Tetragonal LaPd6Sb from first principles

LaPd6Sb was derived from LaPd6Bi (P4/mmm) by replacing Bi by Sb.

Structure relaxed by r2SCAN in the program VASP. Relaxed separately: PBEsol (VASP), the machine-learned potential MACE-MPA-0 and OFR2 (VASP).

Computing times, on virtual CPUs of a shared Intel Xeon server
Method | k-points | One run
r2SCAN (VASP) | 9×9×5 | 4.3 min on 1 CPU
PBEsol (VASP) | 9×9×5 | 2.7 min on 1 CPU
SCAN (VASP) | 9×9×5 | 7.2 min on 1 CPU
OFR2 (VASP) | 9×9×5 | 3.3 min on 1 CPU
HSE06 (VASP) | 8×8×4 | 27 min on 16 CPUs
MACE-MPA-0 | n/a | under 1 s on 1 CPU
One run is the wall time to compute the 8-atom cell from scratch, at fixed geometry with those k-points, plus any analysis of its bands, orbitals and charges, which differs between methods. HSE06 (VASP) takes its exact exchange from every second k-point along each axis.

OFR2 is an orbital-free form of r2SCAN, made for metals, which takes the density's Laplacian in place of the kinetic energy density. The density of states is a broadened average over interpolated bands, and can be 20% or more from the value at the Fermi level itself.

The crystal is tetragonal (P4/mmm). Its primitive cell in extended XYZ format, in Å:
8
Lattice="4.159 0 0 0 4.159 0 0 0 8.0689" pbc="T T T"
Pd 2.079 2.079 0
Pd 2.079 2.079 4.034
Pd 0 2.079 2.148
Pd 0 2.079 5.921
Pd 2.079 0 2.148
Pd 2.079 0 5.921
La 0 0 0
Sb 0 0 4.034

Property | r2SCAN | PBEsol | MACE-MPA-0 | OFR2
Formation energy (eV/atom) | −0.584 | −0.577 | −0.580 | −0.555
Volume per atom (Å³) | 17.45 | 16.88 | 17.85 | 17.03
Bulk modulus (GPa) | 136 | 150 | 130 | n/a
Density of states at E_F (states/eV per atom) | 0.32 | 0.30 | n/a | 0.32
Shear modulus (GPa) | 43 | 50 | 38 | n/a
Debye temperature from elasticity (K) | 260 | 278 | 245 | n/a
Highest phonon at Γ (cm⁻¹) | n/a | 184 | 157 | n/a

It has no band gap in r2SCAN, and the states at the Fermi level are mainly Pd d. It has none in HSE06 either.

At 0 K, PBEsol finds no imaginary vibration at the zone centre.